Relaxed structures: Nb2RhCo2

Films of Nb2RhCo2 with (100) faces were cut to different thicknesses. Each has the bulk's composition, and bare surfaces. Indices refer to the conventional cell of the ordered crystal (P4/mbm). The in-plane lattice was held at the bulk's, and all atoms relaxed.

The (100) surface of Nb2RhCo2 (P4/mbm), 6.7 Å film, relaxed in r2SCAN:
10
Lattice="6.7937 0 0 0 3.0025 0 0 0 18.7235" pbc="T T F"
Co 2.583 1.501 6.725
Nb 4.704 0 6.76
Rh 6.743 1.501 7.734
Co 4.2 1.501 8.535
Nb 2.151 0 8.706
Nb 5.548 0 10.017
Co 0.803 1.501 10.188
Rh 3.346 1.501 10.99
Nb 1.307 0 11.963
Co 5.98 1.501 11.998

The (100) surface of Nb2RhCo2 (P4/mbm), 6.7 Å film, relaxed in PBEsol:
10
Lattice="6.7424 0 0 0 3.0014 0 0 0 18.7235" pbc="T T F"
Co 2.561 1.501 6.748
Nb 4.659 0 6.779
Rh 6.694 1.501 7.735
Co 4.172 1.501 8.551
Nb 2.142 0 8.716
Nb 5.513 0 10.007
Co 0.801 1.501 10.173
Rh 3.322 1.501 10.989
Nb 1.288 0 11.944
Co 5.932 1.501 11.975

The (100) surface of Nb2RhCo2 (P4/mbm), 10.1 Å film, relaxed in r2SCAN:
15
Lattice="6.7937 0 0 0 3.0025 0 0 0 22.0944" pbc="T T F"
Nb 4.649 0 6.726
Co 2.546 1.501 6.745
Rh 6.726 1.501 7.707
Co 4.189 1.501 8.523
Nb 2.145 0 8.761
Nb 5.595 0 9.895
Co 0.875 1.501 10.198
Rh 3.397 1.501 11.047
Co 5.918 1.501 11.896
Nb 1.198 0 12.2
Nb 4.649 0 13.333
Co 2.604 1.501 13.572
Rh 0.068 1.501 14.387
Co 4.248 1.501 15.35
Nb 2.145 0 15.368

The (100) surface of Nb2RhCo2 (P4/mbm), 10.1 Å film, relaxed in PBEsol:
15
Lattice="6.7424 0 0 0 3.0014 0 0 0 22.0944" pbc="T T F"
Nb 4.605 0 6.758
Co 2.524 1.501 6.776
Rh 6.676 1.501 7.732
Co 4.159 1.501 8.547
Nb 2.128 0 8.771
Nb 5.554 0 9.899
Co 0.871 1.501 10.207
Rh 3.371 1.501 11.047
Co 5.871 1.501 11.888
Nb 1.189 0 12.196
Nb 4.615 0 13.323
Co 2.583 1.501 13.547
Rh 0.066 1.501 14.363
Nb 2.137 0 15.336
Co 4.219 1.501 15.319

The (100) surface of Nb2RhCo2 (P4/mbm), 13.5 Å film, relaxed in r2SCAN:
20
Lattice="6.7937 0 0 0 3.0025 0 0 0 25.4654" pbc="T T F"
Nb 4.659 0 6.713
Co 2.551 1.501 6.734
Rh 6.739 1.501 7.685
Co 4.211 1.501 8.507
Nb 2.155 0 8.749
Nb 5.615 0 9.884
Co 0.885 1.501 10.177
Rh 3.412 1.501 11.024
Co 5.935 1.501 11.899
Nb 1.204 0 12.218
Nb 4.601 0 13.247
Co 2.538 1.501 13.566
Rh 0.015 1.501 14.442
Co 4.282 1.501 15.289
Nb 2.218 0 15.581
Nb 5.552 0 16.717
Co 0.814 1.501 16.959
Rh 3.342 1.501 17.78
Co 5.948 1.501 18.732
Nb 1.262 0 18.753

The (100) surface of Nb2RhCo2 (P4/mbm), 13.5 Å film, relaxed in PBEsol:
20
Lattice="6.7424 0 0 0 3.0014 0 0 0 25.4654" pbc="T T F"
Nb 4.617 0 6.759
Co 2.533 1.501 6.774
Rh 6.689 1.501 7.723
Co 4.178 1.501 8.546
Nb 2.134 0 8.766
Nb 5.573 0 9.901
Co 0.885 1.501 10.199
Rh 3.386 1.501 11.04
Co 5.891 1.501 11.903
Nb 1.195 0 12.226
Nb 4.566 0 13.24
Co 2.52 1.501 13.563
Rh 0.015 1.501 14.426
Co 4.256 1.501 15.266
Nb 2.202 0 15.564
Nb 5.506 0 16.699
Co 0.806 1.501 16.919
Rh 3.318 1.501 17.742
Nb 1.246 0 18.707
Co 5.905 1.501 18.691
